Relaxed structures: Ga4Al2SbAs5

The amount of Be in Ga4Al2SbAs5 was varied, by putting it in place of one Al atom (site 2 of 2) in cells of 48 and 24 atoms. In each cell the atoms and the lattice relaxed.

Ga4Al2SbAs5 (P3m1), relaxed in SCAN (VASP):
{"group": "P3m1", "cell": {"a": 4.051, "c": 20.065}, "sites": [["Al", "1a", 0, 0, 0.329], ["Al", "1c", "2/3", "1/3", 0.8389], ["As", "1a", 0, 0, 0.2058], ["As", "1a", 0, 0, 0.8782], ["As", "1c", "2/3", "1/3", 0.0418], ["As", "1c", "2/3", "1/3", 0.3686], ["As", "1c", "2/3", "1/3", 0.7155], ["Ga", "1a", 0, 0, 0.0012], ["Ga", "1a", 0, 0, 0.6752], ["Ga", "1c", "2/3", "1/3", 0.1644], ["Ga", "1c", "2/3", "1/3", 0.4906], ["Sb", "1a", 0, 0, 0.5429]]}

Be substituting for Al (site 2 of 2) in Ga4Al2SbAs5 (P3m1), 12.5% Be, spin-polarized, relaxed in PBEsol (VASP):
{"group": "P3m1", "cell": {"a": 8.04, "c": 20.023}, "sites": [["Al", "1b", "1/3", "2/3", 0.8393], ["Al", "3d", 0.3339, 0.167, 0.8396], ["Al", "3d", 0.5027, 0.0053, 0.3294], ["As", "1a", 0, 0, 0.2136], ["As", "1a", 0, 0, 0.8789], ["As", "1b", "1/3", "2/3", 0.0436], ["As", "1b", "1/3", "2/3", 0.367], ["As", "1b", "1/3", "2/3", 0.7151], ["As", "3d", 0.0003, 0.5001, 0.8798], ["As", "3d", 0.3135, 0.1568, 0.364], ["As", "3d", 0.3322, 0.1661, 0.0436], ["As", "3d", 0.3338, 0.1669, 0.7157], ["As", "3d", 0.5007, 0.0014, 0.2061], ["Be", "1a", 0, 0, 0.3276], ["Ga", "1a", 0, 0, 0.0022], ["Ga", "1a", 0, 0, 0.6754], ["Ga", "1b", "1/3", "2/3", 0.1669], ["Ga", "1b", "1/3", "2/3", 0.4875], ["Ga", "3d", 0.3266, 0.1633, 0.167], ["Ga", "3d", 0.3308, 0.1654, 0.4841], ["Ga", "3d", 0.5001, 0.0002, 0.0034], ["Ga", "3d", 0.5002, 0.0004, 0.6744], ["Sb", "1a", 0, 0, 0.5435], ["Sb", "3d", 0.5014, 0.0029, 0.5421]]}

Be substituting for Al (site 2 of 2) in Ga4Al2SbAs5 (P3m1), 25% Be, spin-polarized, relaxed in PBEsol (VASP):
24
Lattice="4.0033 0 0 -2.0017 -3.467 0 0 0 -40.0268" pbc="T T T"
As 2.002 -1.156 -37.697
Al 0 -2.311 -36.898
As 0 -2.311 -34.407
Ga 2.002 -1.156 -33.595
Sb 2.002 -1.156 -30.938
Ga 0 -2.311 -29.84
As 0 -2.311 -27.403
Al 2.002 -1.156 -26.579
As 2.002 -1.156 -24.116
Ga 0 -2.311 -23.28
As 0 -2.311 -20.825
Ga 2.002 -1.156 -19.996
As 2.002 -1.156 -17.541
Al 0 -2.311 -16.715
As 0 -2.311 -14.248
Ga 2.002 -1.156 -13.407
Sb 2.002 -1.156 -10.772
Ga 0 -2.311 -9.501
As 0 -2.311 -7.125
Be 2.002 -1.156 -6.59
As 2.002 -1.156 -4.337
Ga 0 -2.311 -3.446
As 0 -2.311 -0.971
Ga 2.002 -1.156 -0.154

Be substituting for Al (site 2 of 2) in Ga4Al2SbAs5 (P3m1), 25% Be, spin-polarized, relaxed in SCAN (VASP):
24
Lattice="4.0059 0 0 -2.003 -3.4692 0 0 0 -40.0698" pbc="T T T"
As 2.003 -1.156 -37.723
Al 0 -2.313 -36.929
As 0 -2.313 -34.431
Ga 2.003 -1.156 -33.609
Sb 2.003 -1.156 -30.947
Ga 0 -2.313 -29.852
As 0 -2.313 -27.414
Al 2.003 -1.156 -26.602
As 2.003 -1.156 -24.145
Ga 0 -2.313 -23.312
As 0 -2.313 -20.851
Ga 2.003 -1.156 -20.013
As 2.003 -1.156 -17.557
Al 0 -2.313 -16.738
As 0 -2.313 -14.278
Ga 2.003 -1.156 -13.439
Sb 2.003 -1.156 -10.802
Ga 0 -2.313 -9.544
As 0 -2.313 -7.171
Be 2.003 -1.156 -6.593
As 2.003 -1.156 -4.34
Ga 0 -2.313 -3.456
As 0 -2.313 -0.97
Ga 2.003 -1.156 -0.149
